Relaxed structures: MgAu2Ga

In MgAu2Ga, every Mg atom was replaced by Zn or Cd. Each began in the structure of MgAu2Ga, and the atoms and the lattice relaxed within its symmetry.

MgAu2Ga (P63/mmc), relaxed in r2SCAN (VASP):
{"group": "P6_3/mmc", "cell": {"a": 4.382, "c": 8.688}, "sites": [["Au", "4f", "1/3", "2/3", 0.5902], ["Ga", "2a", 0, 0, 0], ["Mg", "2c", "1/3", "2/3", 0.25]]}

MgAu2Ga (P63/mmc), relaxed in PBEsol (Quantum ESPRESSO):
{"group": "P6_3/mmc", "cell": {"a": 4.372, "c": 8.606}, "sites": [["Au", "4f", "1/3", "2/3", 0.5894], ["Ga", "2a", 0, 0, 0], ["Mg", "2c", "1/3", "2/3", 0.25]]}

ZnAu2Ga (P63/mmc), unstable to distortion according to a learned potential, relaxed in PBEsol (Quantum ESPRESSO):
{"group": "P6_3/mmc", "cell": {"a": 4.32, "c": 8.438}, "sites": [["Au", "4f", "1/3", "2/3", 0.5909], ["Ga", "2a", 0, 0, 0], ["Zn", "2c", "1/3", "2/3", 0.25]]}

CdAu2Ga (P63/mmc), relaxed in PBEsol (Quantum ESPRESSO):
{"group": "P6_3/mmc", "cell": {"a": 4.394, "c": 8.745}, "sites": [["Au", "4f", "1/3", "2/3", 0.5902], ["Cd", "2c", "1/3", "2/3", 0.25], ["Ga", "2a", 0, 0, 0]]}

ZnAu2Ga (P63/mmc), held on the lattice of MgAu2Ga, relaxed in r2SCAN (VASP):
{"group": "P6_3/mmc", "cell": {"a": 4.382, "c": 8.687}, "sites": [["Au", "4f", "1/3", "2/3", 0.5928], ["Ga", "2a", 0, 0, 0], ["Zn", "2c", "1/3", "2/3", 0.25]]}

ZnAu2Ga (P63/mmc), held on the lattice of MgAu2Ga, relaxed in PBEsol (Quantum ESPRESSO):
{"group": "P6_3/mmc", "cell": {"a": 4.372, "c": 8.605}, "sites": [["Au", "4f", "1/3", "2/3", 0.5919], ["Ga", "2a", 0, 0, 0], ["Zn", "2c", "1/3", "2/3", 0.25]]}
